Relaxed structures: YVO4

The crystal structure of YVO4 was changed from I41/amd to Cmcm, I41/a or P2/c. The composition was held, and the atoms and the lattice relaxed within each structure's symmetry.

YVO4 (I41/amd), relaxed in SG4 (VASP):
{"group": "I4_1/amd", "origin": 2, "cell": {"a": 7.114, "c": 6.246}, "sites": [["O", "16h", 0, 0.0652, 0.7001], ["V", "4a", 0, 0.25, 0.875], ["Y", "4b", 0, 0.25, 0.375]]}

YVO4 (Cmcm), relaxed in SG4 (VASP):
{"group": "Cmcm", "cell": {"a": 5.764, "b": 8.667, "c": 7.127}, "sites": [["O", "8f", 0, 0.2533, 0.5573], ["O", "8g", 0.2442, 0.0258, 0.25], ["V", "4c", 0, 0.3632, 0.75], ["Y", "4a", 0, 0, 0]]}

YVO4 (Cmcm), relaxed in LDA (GPAW):
{"group": "Cmcm", "cell": {"a": 5.684, "b": 8.469, "c": 7.036}, "sites": [["O", "8f", 0, 0.2567, 0.5566], ["O", "8g", 0.2442, 0.0217, 0.25], ["V", "4c", 0, 0.3665, 0.75], ["Y", "4a", 0, 0, 0]]}

YVO4 (I41/a), relaxed in SG4 (VASP):
{"group": "I4_1/a", "origin": 2, "cell": {"a": 5.009, "c": 11.135}, "sites": [["O", "16f", 0.1458, 0.4953, 0.2939], ["V", "4b", 0, 0.25, 0.625], ["Y", "4a", 0, 0.25, 0.125]]}

YVO4 (P4/nbm), relaxed in SG4 (VASP):
{"group": "P4/nbm", "origin": 2, "cell": {"a": 5.407, "c": 4.724}, "sites": [["O", "8m", 0.0781, 0.5781, 0.2605], ["V", "2d", 0.25, 0.75, 0.5], ["Y", "2a", 0.25, 0.25, 0]]}

YVO4 (P4/nbm), relaxed in LDA (GPAW):
{"group": "P4/nbm", "origin": 2, "cell": {"a": 5.331, "c": 4.667}, "sites": [["O", "8m", 0.0778, 0.5778, 0.2609], ["V", "2d", 0.25, 0.75, 0.5], ["Y", "2a", 0.25, 0.25, 0]]}
